Magnetic moments of Ti3TlNi4O12 (R-3)

The starting structure is that of NaV4Mn3O12 (R-3), with V replaced by Ni, Na replaced by Tl, and Mn replaced by Ti.

Method
VASP relaxed the atoms and the lattice in PBE+U, with PBE PAW potentials (O, Ti_pv, Ni_pv, Tl_d), a 520 eV cutoff, Gaussian smearing of 0.05 eV, U = 6.2 eV on Ni d and 5×5×5 k-points along the computed cell's own vectors. r2SCAN was run once at that geometry, with no U, from the same starting spins. The spins are collinear and spin–orbit coupling is left out, so no moment has an orbital part. An atom's moment is the part within a sphere round it, so the atoms' moments needn't add up to the cell's. In a test, such moments on V to Ni lay typically 0.2 to 0.4 μB from measured ordered moments. In a test, a search of spin orders like the one below ended with antiparallel spins for three in four known antiferromagnets, and with parallel ones for seven in eight ferromagnets.

Computing times, on virtual CPUs of a shared server
Method | k-points | Work | Runs | Total CPU time
PBE+U (VASP) | 5×5×5 | 1 cell of 20 atoms, relaxed | 10 | 14 h
r2SCAN (VASP) | 5×5×5 | 1 cell of 20 atoms, fixed geometry | 1 | 60 min
A total includes any relaxation, mostly from another method's geometry, and further runs for band edges, spin states, other properties or references, whose cells and meshes can differ.

A machine-learned potential finds that the relaxed structure, once disturbed, distorts and gains about 60 meV per atom or more. In a metal, r2SCAN tends to overstate moments. The PBE+U formation energy is against the pure elements, each relaxed by the same method but with no U on Ni. It includes the fitted corrections of Wang et al. (2021) that the Materials Project uses: −0.687 eV for each O and −2.541 eV for each Ni. In a test on known compounds, such values lay typically 0.05 eV per atom from measured enthalpies, and over 0.18 in one case of ten. It doesn't show whether the crystal is stable against other compounds.

Structure
The crystal is trigonal (R-3). Its 20-atom cell in POSCAR format:
Ti3TlNi4O12
1.0
5.4443 3.1432 2.051
-5.4443 3.1432 2.051
0 -6.2865 2.051
O Ti Ni Tl
12 3 4 1
Direct
0.3699 0.6226 0.2133
0.3046 0.1552 0.9099
0.6954 0.8448 0.0901
0.6301 0.3774 0.7867
0.2133 0.3699 0.6226
0.9099 0.3046 0.1552
0.0901 0.6954 0.8448
0.7867 0.6301 0.3774
0.6226 0.2133 0.3699
0.1552 0.9099 0.3046
0.8448 0.0901 0.6954
0.3774 0.7867 0.6301
0.5 0.5 0
0 0.5 0.5
0.5 0 0.5
0.5 0.5 0.5
0 0.5 0
0.5 0 0
0 0 0.5
0 0 0

Spin moments in μB, in the same order of atoms:
PBE+U: −0.01 0.00 0.00 −0.01 −0.01 0.00 0.00 −0.01 −0.01 0.00 0.00 −0.01 0.08 0.08 0.08 1.77 1.66 1.66 1.66 0.00
r2SCAN: 0.06 0.06 0.06 0.06 0.06 0.06 0.06 0.06 0.06 0.06 0.06 0.06 0.08 0.08 0.08 1.58 1.43 1.43 1.43 −0.01

Results
Property | Method and value
Net spin moment of the 20-atom cell | PBE+U gives 7.00 μB, r2SCAN gives 7.00 μB
Formation energy | PBE+U gives −2.002 eV/atom
Volume | PBE+U gives 10.53 Å³ per atom

In PBE+U the state given has parallel spins, and no gap or one of under 0.1 eV. Its spins started with sizes of 0.6 μB on Ti and 3 μB on Ni. The crystal was first relaxed from a start with parallel spins, and two other patterns of signs were then tried at that geometry. The first state is the one given. The nearest other had antiparallel spins that don't cancel, with a net moment of 3.60 μB for this cell, and lay 7 meV per atom of Ni above it. So small a difference leaves the true order open. The relaxation kept the symmetry of the atoms and their starting spins. Any distortions of under 0.02 Å were then averaged out.